SrV3O8 (C2/m)

The starting structure is a calculated one from the Open Quantum Materials Database.

r2SCAN: meta-GGA DFT (our DFT code), gave the structure
PBEsol: plane-wave DFT (our DFT code), relaxed for itself
SevenNet-l3i5: machine-learned potential, relaxed for itself

Computing times, on virtual CPUs of a shared AMD EPYC server
Method | k-points | One run
r2SCAN (our DFT code) | 7×7×5 | 1.8 min on 2 CPUs
r2SCAN (VASP) | 7×7×5 | not given
PBEsol (our DFT code) | 7×7×5 | 62 s on 1 CPU
r2SCAN+SOC (VASP) | 7×7×5 | not given
r2SCAN+rVV10 (our DFT code) | 7×7×5 | 55 s on 2 CPUs
HSE06 (our DFT code) | 7×7×5 | 88 s on 12 CPUs
SevenNet-l3i5 | n/a | under 1 s on 1 CPU
One run is the wall time to compute the 12-atom cell from scratch, at fixed geometry with those k-points, plus any analysis of its bands, orbitals and charges, which differs between methods.

r2SCAN tends to overstate a metal's moments. r2SCAN often misses the gap of magnetic compounds like this one. The density of states is a broadened average over interpolated bands, and can be 20% or more from the value at the Fermi level itself. Bulk SrV3O8 was computed with parallel spins. At its relaxed geometry under PBEsol, the lower of two antiparallel starts ends within 15 meV per magnetic atom, so the true order is left open.

The crystal is monoclinic (C2/m). Its primitive cell in extended XYZ format, in Å:
12
Lattice="4.2836 -2.7737 0.0986 4.2836 2.7737 0.0986 -0.4171 0 7.121" pbc="T T T"
O 1.645 0 3.979
O 6.505 0 3.339
O 2.164 0 6.673
O 5.987 0 0.645
O 3.805 -1.461 5.024
O 4.345 1.461 2.294
O 4.345 -1.461 2.294
O 3.805 1.461 5.024
V -0.209 0 3.561
V 2.834 0 5.169
V 5.316 0 2.149
Sr 0 0 0

Property | r2SCAN | PBEsol | SevenNet-l3i5
Formation energy (eV/atom) | −2.764 | −2.586 | n/a
Spin moment per atom (μB) | 0.08 | 0.08 | n/a
Volume per atom (Å³) | 14.12 | 14.02 | 15.05
Bulk modulus (GPa) | n/a | 63 | 52
Density of states within 0.4 eV of E_F (states/eV per atom) | 0.14 | 0.31 | n/a
Shear modulus (GPa) | n/a | 34 | 27

It has no band gap in r2SCAN, and the states at the Fermi level are mainly V d. PBEsol+DMFT in the program w2dynamics has no result, as its self-consistent loop didn't settle.

At 0 K, PBEsol finds no imaginary vibration at the zone centre.